Computed properties of HfWCN (R3m)

HfWCN was modelled from TiWCN (R3m; itself made from NbN by substitution) by replacing Ti by Hf.

How was it computed?
We optimised the atoms and lattice with plane-wave PBE in GPAW, keeping the symmetry. For comparison we relaxed it with the machine-learned potential MACE-MPA-0 and PBEsol (VASP).

Computing times, on virtual CPUs of a shared server
Method | k-points | One run
PBE (GPAW) | 14×14×14 | 2.4 min on 8 CPUs
PBEsol (VASP) | 14×14×14 | not given
LAK (VASP) | 14×14×14 | not given
MACE-MPA-0 | n/a | under 1 s on 1 CPU
One run is the wall time to compute the 4-atom cell from scratch, at fixed geometry with those k-points, plus any analysis of its bands, orbitals and charges, which differs between methods.

A machine-learned potential finds that this structure, once disturbed, distorts and gains at least 25 meV per atom. The density of states is a broadened average over interpolated bands, and can be 20% or more from the value at the Fermi level itself. The formation energy's elemental references include diamond-cubic C. The Fermi velocity is from interpolated bands, which at times puts it 10 to 20% too low.

Where are the atoms?
data_HfWCN
_symmetry_space_group_name_H-M 'R3m'
_symmetry_Int_Tables_number 160
_cell_length_a 3.168
_cell_length_b 3.168
_cell_length_c 15.499
_cell_angle_alpha 90
_cell_angle_beta 90
_cell_angle_gamma 120
loop_
_atom_site_label
_atom_site_fract_x
_atom_site_fract_y
_atom_site_fract_z
C1 0 0 0.0041
N1 0 0 0.4987
Hf1 0 0 0.2533
W1 0 0 0.7439

What does the calculation predict?
Property | Method and value
Formation energy (eV/atom) | PBE gives −0.670, MACE-MPA-0 gives −0.791, PBEsol gives −0.818
Volume per atom (Å³) | PBE gives 11.23, MACE-MPA-0 gives 11.05, PBEsol gives 10.89
Bulk modulus (GPa) | MACE-MPA-0 gives 280
Density of states at E_F (states/eV per atom) | PBE gives 0.31, PBEsol gives 0.30
Mean Fermi velocity (10⁵ m/s) | PBE gives 6.4, PBEsol gives 6.7

It has no band gap in PBE, and the states at the Fermi level are mainly W d.

What is known of its stability?
At 0 K, MACE-MPA-0 finds it unstable, with imaginary vibration in a supercell of 32 atoms (down to 46i cm⁻¹).